Relaxed structures: Hf2VSSe5

In Hf2VSSe5, every Hf atom was replaced by Ti, Zr or Sn. Each began in the structure of Hf2VSSe5, and the atoms and the lattice relaxed within its symmetry.

Hf2VSSe5 (P3m1), spin-polarized, unstable to distortion according to a learned potential, relaxed in r2SCAN+D3(BJ) (VASP):
{"group": "P3m1", "cell": {"a": 3.642, "c": 18.065}, "sites": [["Hf", "1a", 0, 0, 0.3384], ["Hf", "1a", 0, 0, 0.9919], ["S", "1b", "1/3", "2/3", 0.7407], ["Se", "1b", "1/3", "2/3", 0.0805], ["Se", "1b", "1/3", "2/3", 0.4267], ["Se", "1c", "2/3", "1/3", 0.2498], ["Se", "1c", "2/3", "1/3", 0.5923], ["Se", "1c", "2/3", "1/3", 0.9036], ["V", "1a", 0, 0, 0.6761]]}

Hf2VSSe5 (P3m1), spin-polarized, unstable to distortion according to a learned potential, relaxed in rev-vdW-DF2 (VASP):
{"group": "P3m1", "cell": {"a": 3.621, "c": 17.977}, "sites": [["Hf", "1a", 0, 0, 0.3387], ["Hf", "1a", 0, 0, 0.9916], ["S", "1b", "1/3", "2/3", 0.7423], ["Se", "1b", "1/3", "2/3", 0.0825], ["Se", "1b", "1/3", "2/3", 0.4294], ["Se", "1c", "2/3", "1/3", 0.2477], ["Se", "1c", "2/3", "1/3", 0.5913], ["Se", "1c", "2/3", "1/3", 0.901], ["V", "1a", 0, 0, 0.6755]]}

Zr2VSSe5 (P3m1), spin-polarized, unstable to distortion according to a learned potential, relaxed in rev-vdW-DF2 (VASP):
{"group": "P3m1", "cell": {"a": 3.64, "c": 17.867}, "sites": [["S", "1b", "1/3", "2/3", 0.7415], ["Se", "1b", "1/3", "2/3", 0.0842], ["Se", "1b", "1/3", "2/3", 0.4318], ["Se", "1c", "2/3", "1/3", 0.2466], ["Se", "1c", "2/3", "1/3", 0.5908], ["Se", "1c", "2/3", "1/3", 0.8992], ["V", "1a", 0, 0, 0.6749], ["Zr", "1a", 0, 0, 0.3393], ["Zr", "1a", 0, 0, 0.9916]]}

Sn2VSSe5 (P3m1), spin-polarized, unstable to distortion according to a learned potential, relaxed in rev-vdW-DF2 (VASP):
{"group": "P3m1", "cell": {"a": 3.735, "c": 17.65}, "sites": [["S", "1b", "1/3", "2/3", 0.7362], ["Se", "1b", "1/3", "2/3", 0.0821], ["Se", "1b", "1/3", "2/3", 0.4377], ["Se", "1c", "2/3", "1/3", 0.2512], ["Se", "1c", "2/3", "1/3", 0.5905], ["Se", "1c", "2/3", "1/3", 0.896], ["Sn", "1a", 0, 0, 0.3444], ["Sn", "1a", 0, 0, 0.9889], ["V", "1a", 0, 0, 0.673]]}

Ti2VSSe5 (P3m1), held on the lattice of Hf2VSSe5, spin-polarized, relaxed in r2SCAN+D3(BJ) (VASP):
{"group": "P3m1", "cell": {"a": 3.642, "c": 18.069}, "sites": [["S", "1b", "1/3", "2/3", 0.7408], ["Se", "1b", "1/3", "2/3", 0.0768], ["Se", "1b", "1/3", "2/3", 0.4182], ["Se", "1c", "2/3", "1/3", 0.2538], ["Se", "1c", "2/3", "1/3", 0.5915], ["Se", "1c", "2/3", "1/3", 0.9124], ["Ti", "1a", 0, 0, 0.3363], ["Ti", "1a", 0, 0, 0.9944], ["V", "1a", 0, 0, 0.6758]]}

Ti2VSSe5 (P3m1), held on the lattice of Hf2VSSe5, spin-polarized, relaxed in rev-vdW-DF2 (VASP):
{"group": "P3m1", "cell": {"a": 3.621, "c": 17.976}, "sites": [["S", "1b", "1/3", "2/3", 0.7421], ["Se", "1b", "1/3", "2/3", 0.0789], ["Se", "1b", "1/3", "2/3", 0.4206], ["Se", "1c", "2/3", "1/3", 0.252], ["Se", "1c", "2/3", "1/3", 0.5902], ["Se", "1c", "2/3", "1/3", 0.9103], ["Ti", "1a", 0, 0, 0.3365], ["Ti", "1a", 0, 0, 0.9945], ["V", "1a", 0, 0, 0.6749]]}
